Relaxed structures: HfN

One point defect at a time was put into HfN: N vacancy; Hf vacancy; N interstitial. The perfect cell has 36 atoms. Its lattice was held, and the atoms relaxed.

A neutral N vacancy in HfN (P63/mmc), 36-atom cell, relaxed in r2SCAN (VASP):
{"group": "R-3m", "cell": {"a": 9.399, "c": 16.245}, "sites": [["Hf", "18h", 0.1081, 0.5541, 0.5834], ["Hf", "18h", 0.1101, 0.555, 0.2509], ["Hf", "18h", 0.1108, 0.5554, 0.9158], ["N", "3b", 0, 0, 0.5], ["N", "6c", 0, 0, 0.1623], ["N", "6c", 0, 0, 0.3324], ["N", "18f", 0, 0.3365, 0], ["N", "18g", 0, 0.3331, 0.5]]}

A neutral Hf vacancy in HfN (P63/mmc), 36-atom cell, relaxed in r2SCAN (VASP):
{"group": "R3m", "cell": {"a": 9.399, "c": 16.245}, "sites": [["Hf", "3a", 0, 0, 0.3598], ["Hf", "3a", 0, 0, 0.6956], ["Hf", "9b", 0.1079, 0.2158, 0.8643], ["Hf", "9b", 0.108, 0.216, 0.1922], ["Hf", "9b", 0.1093, 0.2187, 0.5263], ["Hf", "18c", 0.007, 0.3352, 0.6948], ["N", "9b", 0.2162, 0.4323, 0.6087], ["N", "9b", 0.2164, 0.4329, 0.781], ["N", "9b", 0.2196, 0.4391, 0.946], ["N", "9b", 0.2199, 0.4398, 0.1098], ["N", "9b", 0.2209, 0.4418, 0.4439], ["N", "9b", 0.2218, 0.4436, 0.2771]]}

A neutral N interstitial in HfN (P63/mmc), 36-atom cell, relaxed in r2SCAN (VASP):
{"group": "C2/m", "cell": {"a": 12.114, "b": 9.399, "c": 7.666, "beta": 108.33}, "sites": [["Hf", "4i", 0.0301, 0.5, 0.3045], ["Hf", "4i", 0.1383, 0, 0.0268], ["Hf", "4i", 0.1886, 0, 0.6369], ["Hf", "8j", 0.0331, 0.1797, 0.2912], ["Hf", "8j", 0.1403, 0.3353, 0.028], ["Hf", "8j", 0.1952, 0.3352, 0.6407], ["N", "2b", 0, 0.5, 0], ["N", "4g", 0, 0.1669, 0], ["N", "4h", 0, 0.0725, 0.5], ["N", "4h", 0, 0.3413, 0.5], ["N", "4i", 0.1639, 0, 0.3342], ["N", "4i", 0.1669, 0.5, 0.8336], ["N", "8j", 0.1656, 0.1689, 0.8351], ["N", "8j", 0.1719, 0.3373, 0.3367]]}
